WTa2Mo2C5 (R3m)

WTa2Mo2C5 was built from WTi2Mo2C5 (R3m; itself made from Ta4WC5 by substitution) by replacing Ti by Ta.

Method
Structure relaxed by r2SCAN in the program VASP. Relaxed separately: the machine-learned potential PET-OMAD-S.

Computing times, on virtual CPUs of a shared Intel Xeon server
Method | k-points | One run
r2SCAN (VASP) | 11×11×11 | 3 min on 6 CPUs
LAK (VASP) | 11×11×11 | 4.3 min on 6 CPUs
PET-OMAD-S | n/a | under 1 s on 1 CPU
One run is the wall time to compute the 10-atom cell from scratch, at fixed geometry with those k-points, plus any analysis of its bands, orbitals and charges, which differs between methods.

A machine-learned potential finds that this structure, once disturbed, distorts and gains at least 15 meV per atom. The formation energy's elemental references include diamond-cubic C. The density of states is a broadened average over interpolated bands, and can be 20% or more from the value at the Fermi level itself.

Structure
The crystal is trigonal (R3m). Its primitive cell in POSCAR format:
WTa2Mo2C5
1.0
1.5578 -2.6982 0
1.5578 2.6982 0
-1.5578 0.8994 12.7404
C Ta Mo W
5 2 2 1
Direct
0.1986 0.5993 0.7979
0.9979 0.9989 0.9968
0.7999 0.4 0.1999
0.3996 0.1998 0.5993
0.6031 0.8015 0.4046
0.2028 0.1014 0.3043
0.3971 0.6985 0.0956
0.6012 0.3006 0.9018
0.8 0.9 0.7
0.9999 0.4999 0.4998

Properties
Property | Method and value
Formation energy (eV/atom) | r2SCAN gives −0.189, PET-OMAD-S gives −0.197
Volume per atom (Å³) | r2SCAN gives 10.71, PET-OMAD-S gives 10.50
Bulk modulus (GPa) | PET-OMAD-S gives 325
Density of states at E_F (states/eV per atom) | r2SCAN gives 0.45

It has no band gap in r2SCAN.

Stability
At 0 K, PET-OMAD-S finds it unstable, with imaginary vibration in a supercell of 40 atoms (down to 156i cm⁻¹).